Relaxed structures from a DFT study of interstitial Ni in BeO (P63mc)

They can include metastable forms and reference structures, such as a clean host or a free molecule. Learned potentials proposed many of the starting structures, and made any amorphous part.

A periodic cell (Be112NiO112, charge +1, net moment 1 μB), relaxed in r2SCAN:
225
Lattice="-1.3454 11.6517 -4.3705 -9.4179 6.991 4.3705 9.4179 -2.3303 8.741" pbc="T T T"
O -1.344 8.54 -2.726
O -2.706 10.855 -2.713
O -0.004 10.89 -2.725
O -4.027 13.21 -2.71
Be -1.352 10.062 -2.15
Be -2.743 12.495 -2.021
O 0.006 3.188 -0.634
O -1.346 5.447 -0.54
O -2.686 7.771 -0.537
O 0.001 7.771 -0.537
O -4.038 10.089 -0.53
O -1.344 10.1 -0.523
O 1.345 10.096 -0.536
O -5.382 12.428 -0.53
O -6.714 14.75 -0.538
O -2.736 12.408 -0.43
Be -9.357 17.737 -0.091
Be -1.347 3.899 0.005
Be -2.687 6.219 0.001
Be 0.001 6.221 0.003
Be -4.03 8.54 0.001
Be -1.342 8.541 0.01
Be 1.346 8.544 0.003
Be -5.374 10.877 0.001
Be -2.7 10.859 0.041
Be 0.009 10.862 0.04
Be 2.686 10.877 0.002
Be -6.722 13.203 -0.004
Be -4.058 13.213 0.048
Be -8.053 15.502 -0.005
Ni 0.018 0.472 0.656
O -5.373 6.212 1.645
O 4.033 8.546 1.648
O -6.693 8.553 1.61
O -8.047 10.905 1.614
O -9.416 13.207 1.645
O -6.724 13.216 1.648
O -8.074 15.541 1.644
O -4.027 3.884 1.652
O -1.339 3.899 1.652
O 1.34 3.897 1.653
O -2.688 6.218 1.651
O 0.002 6.219 1.654
O 2.691 6.218 1.652
O -4.026 8.543 1.651
O -1.341 8.542 1.656
O 1.346 8.544 1.653
O -5.376 10.879 1.652
O -2.689 10.863 1.676
O 0 10.863 1.675
O 2.686 10.876 1.653
O -4.048 13.214 1.68
O -1.345 13.207 1.67
O -5.387 15.541 1.651
O -0.01 1.639 2.101
Be -2.681 3.122 2.198
Be 2.683 3.122 2.195
Be -4.024 5.437 2.184
Be 1.347 5.449 2.192
Be 4.028 5.43 2.183
Be -1.345 5.45 2.191
Be -5.355 7.766 2.178
Be -2.683 7.769 2.189
Be 0.002 7.769 2.191
Be 2.685 7.767 2.186
Be -6.711 10.108 2.172
Be -4.034 10.095 2.194
Be -1.344 10.09 2.204
Be 1.345 10.094 2.195
Be 4.016 10.097 2.181
Be -5.385 12.432 2.195
Be -2.691 12.428 2.191
Be 0.002 12.426 2.191
Be -8.058 12.457 2.183
Be -9.414 14.758 2.186
Be -6.725 14.765 2.186
Be -4.047 14.764 2.197
Be -8.057 17.089 2.191
Be -0.003 3.176 2.273
Be 1.396 0.866 2.358
O -7.986 7.74 3.681
O 4.04 0.778 3.84
O 2.684 3.105 3.849
O 5.377 3.103 3.834
O -6.692 5.4 3.809
O -4.028 5.438 3.835
O 1.349 5.45 3.846
O 4.028 5.428 3.835
O -1.347 5.452 3.845
O 5.356 7.736 3.813
O -5.375 7.766 3.833
O -2.689 7.77 3.84
O 0.001 7.769 3.842
O 2.69 7.77 3.837
O -6.735 10.096 3.827
O -4.043 10.095 3.84
O -1.345 10.093 3.848
O 1.352 10.094 3.841
O 4.042 10.098 3.835
O -8.069 12.439 3.833
O -5.39 12.425 3.84
O -2.696 12.421 3.838
O 0.006 12.422 3.838
O -6.73 14.762 3.834
O -4.047 14.757 3.841
O 1.39 0.763 3.94
O -2.682 3.109 3.85
O 0.001 3.179 3.934
Be 6.674 8.415 4.312
Be -2.695 15.517 4.341
Be -0.002 1.577 4.385
Be 2.716 1.56 4.42
Be 5.379 1.555 4.367
Be -4.028 3.885 4.372
Be -1.35 3.91 4.41
Be 1.352 3.907 4.41
Be 4.031 3.878 4.37
Be -5.36 6.213 4.366
Be -2.687 6.22 4.373
Be 0.001 6.219 4.377
Be 2.689 6.217 4.372
Be 5.366 6.181 4.366
Be -4.03 8.545 4.371
Be -1.343 8.543 4.374
Be 1.344 8.543 4.372
Be 4.022 8.545 4.369
Be -6.706 8.554 4.365
Be -8.065 10.891 4.375
Be -5.383 10.875 4.371
Be -2.694 10.868 4.37
Be 0.003 10.868 4.369
Be 2.693 10.871 4.372
Be -6.727 13.211 4.373
Be -4.041 13.195 4.364
Be -1.345 13.187 4.354
Be 1.355 13.192 4.361
Be -5.39 15.538 4.366
O 6.705 -0.77 5.992
O 5.384 1.554 6.02
O 4.041 3.882 6.019
O 6.723 3.891 6.015
O -5.386 6.218 6.016
O -2.692 6.217 6.027
O 0.002 6.215 6.037
O 2.694 6.215 6.026
O 5.38 6.211 6.014
O -4.043 8.544 6.019
O -1.345 8.541 6.026
O 1.347 8.542 6.024
O 4.04 8.546 6.017
O -6.737 8.552 6.027
O -5.39 10.871 6.02
O -2.696 10.865 6.019
O 0.003 10.867 6.017
O 2.7 10.87 6.02
O -4.042 13.19 6.015
O -1.345 13.179 6
O 1.356 13.187 6.012
O -2.697 15.508 5.992
O 2.705 1.559 6.05
O -1.358 3.896 6.055
O 1.359 3.894 6.055
Be 6.718 0.786 6.545
Be 4.039 5.431 6.549
Be -2.696 7.771 6.546
Be 0.001 7.77 6.55
Be 2.695 7.769 6.546
Be -1.346 10.097 6.545
Be 1.349 10.098 6.546
Be -2.695 12.411 6.544
Be 0.006 12.412 6.542
Be -4.061 14.73 6.526
Be -1.345 14.715 6.5
Be 4.042 0.776 6.566
Be 0 3.107 6.555
Be 2.703 3.109 6.567
Be 5.383 3.108 6.554
Be 8.061 3.135 6.552
Be -4.038 5.439 6.551
Be -1.348 5.444 6.561
Be 1.35 5.443 6.561
Be 6.722 5.436 6.555
Be -5.379 7.771 6.559
Be 5.362 7.755 6.566
Be -4.042 10.095 6.553
Be 4.036 10.098 6.561
Be 2.704 12.419 6.552
O 8.02 -1.556 8.09
O -1.343 14.684 8.147
O 4.052 0.77 8.211
O 6.74 0.778 8.2
O 0 3.1 8.203
O 2.705 3.101 8.21
O 5.391 3.105 8.204
O -4.043 5.438 8.199
O -1.34 5.446 8.23
O 1.344 5.444 8.23
O 4.046 5.432 8.196
O -2.695 7.772 8.195
O 0.002 7.769 8.22
O 2.701 7.772 8.193
O -1.346 10.103 8.195
O 1.35 10.102 8.194
O -2.698 12.414 8.2
O 0.01 12.413 8.199
Be 6.715 -0.761 8.745
Be 5.389 1.557 8.742
Be 1.353 3.86 8.705
Be 4.049 3.882 8.733
Be -2.711 6.225 8.716
Be 0.003 6.224 8.709
Be 2.718 6.224 8.71
Be -1.362 8.56 8.709
Be 1.368 8.559 8.708
Be -2.698 10.867 8.733
Be 0.005 10.866 8.731
Be -1.344 13.153 8.73
O 1.357 3.847 10.351
O -1.364 8.574 10.356
O 0.006 6.232 10.478
Be -1.44 5.381 10.818
Be 1.458 5.372 10.798
Be 0.003 7.937 10.822
Be 2.722 3.074 10.89
Be 0.027 6.337 12.193

A periodic cell (Be112NiO112, charge +3, net moment 1 μB), relaxed in r2SCAN:
225
Lattice="-1.3454 11.6517 -4.3705 -9.4179 6.991 4.3705 9.4179 -2.3303 8.741" pbc="T T T"
Ni -1.342 11.499 -3.735
O -1.342 8.554 -2.71
O -4.025 13.207 -2.7
O -2.603 10.911 -2.543
O -0.084 10.909 -2.543
Be -1.344 9.989 -1.977
Be -2.755 12.49 -2.043
O 0.003 3.203 -0.571
O -1.348 5.457 -0.536
O -2.689 7.773 -0.529
O -0.003 7.773 -0.53
O -4.023 10.107 -0.54
O 1.338 10.108 -0.541
O -5.371 12.429 -0.528
O -2.686 12.456 -0.468
O -6.718 14.753 -0.539
O -1.344 10.073 -0.421
Be 0.005 1.803 -0.049
Be -1.369 3.942 0.008
Be -2.688 6.225 0.003
Be 0.004 6.227 0.006
Be -4.024 8.549 0.006
Be 1.336 8.546 0.005
Be -5.374 10.882 0.005
Be -6.721 13.203 -0.001
Be -4.051 13.225 0.04
Be -8.061 15.505 -0.007
Be -1.345 8.514 0.062
Be -2.695 10.877 0.055
Be 0.009 10.875 0.055
O 0.003 1.576 1.643
O -5.338 6.22 1.624
O 3.999 8.551 1.623
O -8.059 10.889 1.64
O -9.416 13.211 1.645
O -6.727 13.212 1.646
O -8.081 15.547 1.634
O -4.025 3.882 1.651
O -1.34 3.894 1.655
O 1.346 3.892 1.655
O -2.676 6.217 1.654
O 0.006 6.216 1.657
O 2.69 6.218 1.652
O -4.033 8.549 1.656
O -1.346 8.532 1.685
O 1.332 8.548 1.652
O -6.722 8.551 1.651
O -5.379 10.876 1.655
O -2.694 10.878 1.678
O 0.007 10.878 1.678
O 2.693 10.875 1.652
O -4.044 13.213 1.673
O -1.344 13.219 1.691
O -5.386 15.541 1.655
Be -2.689 3.129 2.206
Be 2.695 3.123 2.208
Be 0.003 3.193 2.228
Be -3.994 5.438 2.186
Be 4.014 5.41 2.184
Be -1.337 5.459 2.2
Be 1.347 5.456 2.198
Be -5.358 7.773 2.18
Be -2.688 7.767 2.204
Be -0.002 7.766 2.206
Be 2.653 7.768 2.186
Be -6.716 10.121 2.184
Be -4.035 10.1 2.2
Be -1.343 10.093 2.207
Be 1.346 10.096 2.199
Be 4.02 10.102 2.179
Be -8.065 12.448 2.18
Be -5.389 12.431 2.189
Be -2.698 12.427 2.198
Be 0.011 12.427 2.198
Be -9.409 14.748 2.194
Be -6.726 14.758 2.179
Be -4.046 14.762 2.186
Be -8.04 17.064 2.181
Be 1.414 0.837 2.328
Be 6.619 8.458 3.47
O 4.033 0.781 3.845
O -2.685 3.115 3.848
O 5.379 3.106 3.838
O -6.662 5.396 3.752
O -4.027 5.439 3.835
O -1.341 5.438 3.849
O 1.348 5.437 3.846
O 4.034 5.428 3.833
O -8.126 7.734 3.842
O 5.325 7.725 3.751
O -5.399 7.761 3.834
O -2.697 7.764 3.848
O 2.689 7.768 3.835
O -6.745 10.079 3.843
O -4.047 10.089 3.846
O -1.346 10.093 3.85
O 1.357 10.093 3.843
O 4.063 10.09 3.833
O -8.066 12.447 3.834
O -5.395 12.42 3.835
O -2.696 12.419 3.838
O 0.011 12.42 3.838
O -6.737 14.768 3.825
O 1.346 0.803 3.904
O 0.003 3.118 3.852
O 2.69 3.111 3.851
O 0.003 7.763 3.851
O -4.04 14.76 3.855
Be -4.047 13.177 4.345
Be -1.342 13.155 4.333
Be 1.363 13.176 4.345
Be -5.411 15.549 4.344
Be 4.033 -0.768 4.374
Be 0.003 1.583 4.433
Be 2.711 1.572 4.412
Be 5.383 1.558 4.371
Be -4.032 3.887 4.375
Be -1.348 3.896 4.391
Be 1.354 3.895 4.391
Be 4.039 3.882 4.377
Be -5.355 6.215 4.369
Be -2.684 6.216 4.378
Be 0.003 6.216 4.38
Be 2.69 6.213 4.371
Be 5.375 6.183 4.364
Be -4.028 8.542 4.379
Be -1.344 8.539 4.377
Be 1.344 8.54 4.376
Be 4.017 8.542 4.367
Be -6.673 8.557 4.418
Be -8.042 10.931 4.378
Be -5.379 10.872 4.375
Be -2.694 10.857 4.372
Be 0.005 10.857 4.37
Be 2.691 10.866 4.371
Be 5.335 10.889 4.416
Be -6.727 13.219 4.368
O 6.729 -0.77 6.021
O 2.704 1.56 6.045
O 5.389 1.554 6.024
O -1.344 3.885 6.048
O 1.349 3.886 6.048
O 4.043 3.888 6.029
O 6.729 3.892 6.015
O -5.402 6.214 6.01
O -2.692 6.212 6.029
O 0.004 6.211 6.038
O 2.698 6.215 6.024
O 5.395 6.225 6.007
O -6.733 8.543 6.043
O -4.044 8.535 6.026
O -1.344 8.538 6.025
O 1.357 8.54 6.024
O 4.063 8.543 6.009
O -5.391 10.862 6.023
O -2.695 10.858 6.022
O 0.008 10.86 6.02
O 2.709 10.859 6.019
O -4.05 13.171 5.995
O -1.343 13.159 5.984
O 1.365 13.169 5.994
O -2.71 15.536 6.121
Be -1.341 14.662 6.335
Be -4.036 5.439 6.55
Be -1.348 5.445 6.548
Be 1.354 5.446 6.546
Be 4.041 5.439 6.548
Be 0.004 7.774 6.547
Be -2.705 12.386 6.544
Be 0.018 12.387 6.544
Be -4.209 14.663 6.462
Be 4.047 0.775 6.559
Be 6.725 0.8 6.553
Be 0.002 3.114 6.564
Be 2.706 3.109 6.557
Be 5.39 3.108 6.55
Be 8.071 3.127 6.551
Be 6.723 5.427 6.564
Be 5.355 7.743 6.551
Be -5.368 7.763 6.573
Be -2.689 7.769 6.553
Be 2.695 7.766 6.551
Be -4.039 10.086 6.559
Be -1.343 10.086 6.552
Be 1.353 10.088 6.553
Be 4.033 10.089 6.572
Be 2.718 12.396 6.555
O -1.342 14.703 8.078
O 8.133 -1.587 8.212
O 4.058 0.765 8.206
O 6.751 0.759 8.214
O 2.702 3.107 8.226
O 5.398 3.101 8.2
O -4.043 5.446 8.201
O -1.346 5.436 8.23
O 1.355 5.435 8.229
O 4.049 5.445 8.201
O -2.691 7.772 8.207
O 0.005 7.779 8.202
O 2.703 7.772 8.202
O -1.345 10.103 8.203
O 1.353 10.101 8.203
O -2.687 12.429 8.197
O 0.002 12.429 8.197
O 0.003 3.116 8.267
Be 5.388 1.555 8.741
Be -1.371 3.888 8.675
Be 1.377 3.886 8.668
Be 4.073 3.893 8.715
Be -2.711 6.232 8.714
Be 0.004 6.243 8.685
Be 2.72 6.231 8.716
Be -1.35 8.557 8.725
Be 1.359 8.557 8.725
Be -2.694 10.863 8.736
Be 0.006 10.863 8.734
Be -1.343 13.139 8.758
O 0.004 6.248 10.37
O -1.35 8.56 10.382
O 1.373 3.884 10.494
Be 2.867 3.011 10.832
Be -1.34 5.532 10.785
Be 1.348 5.531 10.785
Be 0.004 7.848 10.878
Be 1.46 3.797 12.213

A periodic cell (Be112NiO112, charge -2), relaxed in r2SCAN:
225
Lattice="-1.3454 11.6517 -4.3705 -9.4179 6.991 4.3705 9.4179 -2.3303 8.741" pbc="T T T"
O -1.335 8.54 -2.733
O 0.044 10.878 -2.71
O -2.451 11.084 -2.688
O -4.035 13.154 -2.598
Be -1.352 10.099 -2.163
Be -2.516 12.531 -2.072
O 0.02 3.124 -0.54
O -1.331 5.423 -0.522
O -2.661 7.718 -0.489
O 0.007 7.765 -0.533
O -1.327 10.094 -0.495
O 1.35 10.095 -0.536
O -5.42 12.474 -0.467
O -2.652 12.474 -0.466
O -6.733 14.778 -0.523
O -4.034 10.198 -0.178
Be 0.022 1.57 -0.025
Be -1.365 3.851 -0.009
Be -2.685 6.19 0.007
Be -0.004 6.211 0.001
Be -4.033 8.546 0.004
Be -1.348 8.534 0.012
Be 1.345 8.544 0.002
Be 0.007 10.87 0.009
Be -6.758 13.233 0.038
Be -4.036 13.217 0.028
Be -8.087 15.545 0.003
Be -9.456 17.856 0.006
Be -5.406 10.899 0.069
Be -2.662 10.899 0.07
O 2.69 6.222 1.631
O 1.345 8.547 1.649
O 4.033 8.547 1.603
O 2.668 10.884 1.608
O 0.07 1.636 1.659
O -4.034 3.872 1.662
O -1.342 3.875 1.664
O 1.364 3.912 1.653
O -5.381 6.199 1.67
O -2.687 6.195 1.669
O 0 6.213 1.654
O -6.719 8.547 1.668
O -4.03 8.512 1.7
O -1.34 8.54 1.671
O -8.076 10.885 1.66
O -5.42 10.898 1.724
O -2.646 10.896 1.724
O 0.007 10.875 1.662
O -9.415 13.203 1.654
O -6.742 13.223 1.671
O -4.035 13.207 1.671
O -1.328 13.219 1.672
O -8.071 15.538 1.652
O -5.38 15.535 1.652
Be 4.027 5.419 2.143
Be 4.02 10.115 2.129
Be 1.376 0.775 2.183
Be -2.69 3.103 2.194
Be 2.699 3.107 2.183
Be 0.03 3.151 2.19
Be -4.034 5.428 2.189
Be -1.344 5.431 2.187
Be 1.357 5.456 2.187
Be -5.376 7.759 2.194
Be -2.687 7.755 2.195
Be 0.008 7.767 2.193
Be 2.708 7.776 2.202
Be -6.739 10.101 2.209
Be -4.033 10.097 2.165
Be -1.33 10.094 2.207
Be 1.35 10.097 2.186
Be -8.081 12.433 2.196
Be -5.397 12.436 2.205
Be -2.674 12.435 2.206
Be 0.008 12.423 2.196
Be -9.428 14.762 2.181
Be -6.735 14.77 2.191
Be -4.032 14.76 2.185
Be -8.068 17.091 2.184
O 5.385 7.586 3.634
O 3.938 10.166 3.709
O 1.352 0.777 3.843
O 4.041 0.779 3.823
O 0.01 3.122 3.847
O 2.683 3.089 3.83
O 5.384 3.096 3.832
O -6.727 5.439 3.842
O -4.032 5.439 3.842
O -1.342 5.438 3.84
O 1.344 5.438 3.831
O 3.993 5.376 3.755
O -8.054 7.768 3.838
O -5.377 7.762 3.848
O -2.682 7.761 3.849
O 0.007 7.764 3.839
O 2.695 7.759 3.818
O -4.034 10.092 3.835
O 1.33 10.1 3.837
O -8.07 12.434 3.84
O -5.389 12.433 3.836
O -2.678 12.428 3.836
O 0 12.423 3.84
O -6.728 14.764 3.828
O -4.034 14.759 3.82
O -2.69 3.12 3.855
O -6.732 10.092 3.853
O -1.335 10.086 3.851
Be 5.386 6.12 4.232
Be 2.717 6.234 4.346
Be 2.674 10.894 4.342
Be -4.032 13.191 4.341
Be 4.032 -0.772 4.352
Be 2.697 1.548 4.372
Be 5.388 1.55 4.375
Be 0.032 1.577 4.41
Be -4.039 3.892 4.376
Be -1.339 3.891 4.374
Be 1.358 3.895 4.37
Be 4.029 3.872 4.374
Be -5.387 6.212 4.372
Be -2.686 6.213 4.372
Be 0.013 6.217 4.367
Be -6.723 8.536 4.374
Be -4.031 8.542 4.367
Be -1.332 8.536 4.375
Be 1.388 8.535 4.375
Be 4.267 8.656 4.351
Be 6.495 8.655 4.352
Be 5.385 10.456 4.413
Be -8.071 10.883 4.373
Be -5.379 10.868 4.358
Be -2.687 10.862 4.359
Be 0 10.869 4.378
Be -6.73 13.214 4.368
Be -1.338 13.211 4.369
Be -5.383 15.539 4.354
O 5.387 5.852 5.759
Be 5.381 9.052 5.865
O -4.032 13.153 5.946
O 2.683 1.541 6.019
O 5.383 1.534 6.016
O 4.005 3.822 6.024
O 6.763 3.818 6.026
O -1.342 3.885 6.019
O 1.346 3.885 6.017
O -5.367 6.208 6.021
O -2.684 6.209 6.02
O 0.002 6.211 6.016
O 2.685 6.214 6.003
O -6.707 8.544 6.023
O -4.028 8.535 6.019
O -1.351 8.534 6.021
O 1.306 8.547 6.029
O -2.689 10.85 6
O -5.379 10.852 6
O -0.018 10.877 6.027
O 2.625 10.961 6.026
O -1.341 13.21 6.001
O 1.325 13.229 6.025
O -2.682 15.536 5.972
O 3.799 8.754 6.056
Be 4.038 0.776 6.548
Be 1.363 5.441 6.545
Be 4.055 5.446 6.542
Be 6.716 5.44 6.543
Be -5.371 7.764 6.549
Be -2.675 12.407 6.517
Be -4.032 14.713 6.46
Be 6.731 0.754 6.594
Be 0.011 3.118 6.559
Be 2.688 3.094 6.56
Be 5.384 3.095 6.554
Be 8.077 3.083 6.566
Be -4.029 5.437 6.553
Be -1.335 5.439 6.551
Be -2.687 7.764 6.555
Be -0.002 7.768 6.551
Be 2.701 7.77 6.58
Be -4.033 10.091 6.551
Be -1.352 10.088 6.556
Be 1.319 10.1 6.552
Be -0.011 12.435 6.558
Be 2.661 12.475 6.56
Be -1.356 14.766 6.572
Be 3.862 10.201 6.668
Ni 5.388 7.29 6.837
O 8.178 -1.489 8.08
O -2.64 12.364 8.129
O 4.018 0.796 8.197
O 6.729 0.801 8.205
O 0.009 3.112 8.197
O 2.678 3.097 8.212
O 5.38 3.097 8.214
O -4.033 5.441 8.192
O -1.337 5.439 8.19
O 1.349 5.437 8.195
O 4.014 5.389 8.248
O -2.688 7.765 8.199
O 0 7.768 8.199
O 2.677 7.767 8.248
O -1.333 10.076 8.203
O 1.342 10.101 8.213
O 0.007 12.423 8.203
O -1.338 14.745 8.187
Be 5.406 1.525 8.727
Be 2.687 1.559 8.743
Be -1.337 3.885 8.723
Be 1.35 3.89 8.743
Be -2.684 6.217 8.729
Be 0.017 6.22 8.722
Be -1.341 8.533 8.747
Be -2.675 10.859 8.746
Be -0.006 10.875 8.743
Be -1.363 13.223 8.719
Be 4.036 3.864 8.751
Be 2.702 6.206 8.751
Be 1.341 8.542 8.75
O 1.348 3.895 10.39
O -2.686 6.211 10.353
O 0.032 6.226 10.351
O -1.335 8.524 10.391
Be 2.679 3.119 10.936
Be 1.352 5.44 10.927
Be -1.319 5.452 10.869
Be 0.004 7.766 10.923

A periodic cell (Be52NiO52, charge +1, net moment 1 μB), relaxed in r2SCAN with forces of up to 0.22 eV/Å left:
105
Lattice="6.7271 6.991 0 -2.6908 9.3213 0 4.0363 2.3303 8.741" pbc="T T T"
Be -0.127 1.52 0.011
Be 5.374 6.207 0.003
Be 0.101 10.851 0.125
Be 1.476 13.243 0.063
Be 1.658 4.07 0.2
O 0.001 6.214 1.635
O 2.688 6.216 1.643
O -1.356 8.543 1.649
O 1.342 8.54 1.634
O 4.022 8.547 1.63
O 6.71 8.552 1.631
O 2.673 10.874 1.647
O 5.366 10.874 1.627
O 1.342 3.905 1.702
O 4.089 3.912 1.72
O 5.385 6.219 1.669
O 0 10.843 1.716
O 4.048 13.213 1.659
Be 2.714 3.099 2.2
Be 4.032 5.448 2.19
Be 1.331 5.468 2.212
Be 0.005 7.766 2.159
Be 2.685 7.776 2.17
Be 5.364 7.785 2.167
Be -1.364 10.101 2.177
Be 1.348 10.076 2.206
Be 4.023 10.096 2.168
Be 6.706 10.103 2.17
Be 2.702 12.417 2.184
Be 5.39 12.418 2.157
Be 4.035 14.76 2.166
O 2.668 3.099 3.829
O 1.315 5.442 3.829
O 4.001 5.442 3.83
O 0.004 7.763 3.805
O 2.68 7.774 3.817
O 5.363 7.783 3.808
O 8.055 7.779 3.815
O 1.337 10.088 3.841
O 4.024 10.094 3.822
O 6.708 10.092 3.822
O 2.673 12.403 3.819
O 5.378 12.41 3.801
O 4.029 14.752 3.904
Be 4.005 3.862 4.322
Be 2.64 6.231 4.331
Be 5.299 6.256 4.286
Be 4.024 13.111 4.284
Be 5.455 15.583 4.292
Be 1.321 3.881 4.356
Be 1.343 8.543 4.364
Be 4.018 8.552 4.357
Be 6.712 8.551 4.359
Be 2.678 10.85 4.356
Be -0.01 10.875 4.363
Be 5.37 10.86 4.359
Be 6.702 13.203 4.357
Be 4.086 14.771 5.83
O 5.349 6.257 5.932
O 4.012 13.162 5.935
O 3.972 3.836 5.956
O 2.578 6.244 5.959
O 1.329 8.543 6.012
O 4.022 8.538 6.014
O 6.717 8.538 6.013
O 9.395 8.525 6.012
O 2.671 10.842 6.007
O 5.357 10.869 6.012
O 8.04 10.875 6.011
O 6.67 13.214 6.004
O 5.408 15.552 5.952
Be 3.737 5.361 6.458
Be 2.667 7.778 6.546
Be 5.372 7.785 6.545
Be 6.702 10.096 6.54
Be 9.362 10.058 6.54
Be 2.643 12.353 6.484
Be 5.359 12.418 6.548
Be 7.986 12.43 6.545
Be 8.059 7.761 6.554
Be 1.322 10.082 6.551
Be 4.023 10.084 6.551
Be 6.722 14.757 6.557
Ni 5.509 5.035 7.46
O 3.728 5.314 8.078
O 2.7 7.76 8.195
O 5.415 7.773 8.211
O 8.087 7.765 8.209
O 9.359 10.046 8.194
O 4.023 10.092 8.202
O 6.707 10.096 8.189
O 5.363 12.417 8.197
O 7.987 12.43 8.188
O 2.675 12.457 8.201
O 6.773 14.769 8.205
O 8.071 17.089 8.211
O 6.935 5.45 8.536
Be 4.039 8.534 8.733
Be 6.758 8.581 8.734
Be 2.682 10.865 8.735
Be 5.371 10.865 8.728
Be 8.034 10.882 8.721
Be 6.701 13.21 8.739
Be 9.336 13.205 8.722
Be 8.101 15.531 8.736

A periodic cell (Be52NiO52, charge +1, net moment 1 μB), relaxed in r2SCAN with forces of up to 0.29 eV/Å left:
105
Lattice="6.7271 6.991 0 -2.6908 9.3213 0 4.0363 2.3303 8.741" pbc="T T T"
Be 0.005 1.558 0.003
Be 1.325 3.881 0.019
Be -0.009 6.211 0.006
Be 2.656 6.231 0.05
Be -1.33 8.55 0.015
Be 4.048 8.541 0
Be 2.701 10.848 0.014
Be -0.002 10.854 0.012
Be 5.379 10.872 0.007
Be 1.339 13.16 0.04
O 1.34 3.893 1.649
O 4.049 3.881 1.648
O -0.001 6.209 1.646
O 5.376 6.221 1.624
O 1.353 8.535 1.643
O 4.045 8.541 1.646
O 2.71 10.87 1.643
O 4.039 13.197 1.635
O 2.685 6.216 1.664
O -1.347 8.543 1.664
O 6.739 8.543 1.655
O 0.012 10.874 1.663
O 5.389 10.872 1.652
Be 2.692 3.139 2.146
Be 1.377 10.088 2.15
Be 4.007 14.742 2.14
Be 1.341 5.438 2.192
Be 4.041 5.443 2.178
Be 0.012 7.753 2.153
Be 2.705 7.768 2.179
Be 5.388 7.769 2.179
Be -1.336 10.106 2.17
Be 4.056 10.091 2.183
Be 6.733 10.097 2.187
Be 2.699 12.42 2.182
Be 5.383 12.421 2.18
O 2.72 3.209 3.768
O 1.343 5.444 3.838
O 4.042 5.472 3.822
O 0 7.746 3.81
O 2.707 7.766 3.827
O 5.395 7.769 3.834
O 1.413 10.098 3.784
O 4.073 10.091 3.83
O 6.75 10.092 3.842
O 2.689 12.418 3.833
O 5.386 12.421 3.836
O 3.987 14.72 3.795
O 8.07 7.759 3.854
Be 5.309 15.424 4.18
Be 1.388 8.525 4.31
Be 0.226 11.087 4.251
Be 1.357 3.897 4.363
Be 4.073 3.95 4.372
Be 2.69 6.218 4.367
Be 5.368 6.227 4.365
Be 4.049 8.546 4.362
Be 6.725 8.549 4.372
Be 2.756 10.871 4.366
Be 5.408 10.865 4.371
Be 4.029 13.169 4.364
Be 6.731 13.182 4.366
Ni 6.409 16.587 5.55
O 0.43 11.189 5.879
O 4.103 3.996 6.022
O 2.679 6.231 6.021
O 5.372 6.23 6.027
O 4.017 8.544 6.018
O 6.68 8.523 6.043
O 1.325 8.557 6.026
O 2.821 10.876 6.02
O 5.43 10.852 6.025
O 8.101 10.869 6.014
O 4.029 13.153 6.015
O 6.732 13.163 6.021
O 5.241 15.317 6.08
Be 2.761 3.218 6.555
Be 4.031 5.485 6.567
Be 2.688 7.766 6.563
Be 5.304 7.769 6.559
Be 4.098 10.091 6.566
Be 6.764 10.094 6.569
Be 1.518 10.216 6.607
Be 2.704 12.428 6.551
Be 5.38 12.391 6.558
Be 8.084 12.413 6.556
Be 3.92 14.64 6.587
Be 6.704 14.622 6.632
Be 7.638 7.547 6.782
O 4.03 5.446 8.213
O 6.698 5.414 8.23
O 2.687 7.767 8.2
O 5.373 7.763 8.206
O 4.048 10.092 8.218
O 6.74 10.087 8.214
O 9.427 10.102 8.196
O 2.691 12.421 8.209
O 5.384 12.419 8.209
O 8.077 12.421 8.204
O 6.722 14.737 8.221
O 8.085 17.097 8.205
O 8.029 7.739 8.251
Be 9.415 8.554 8.719
Be 5.393 10.866 8.74
Be 8.075 15.529 8.736
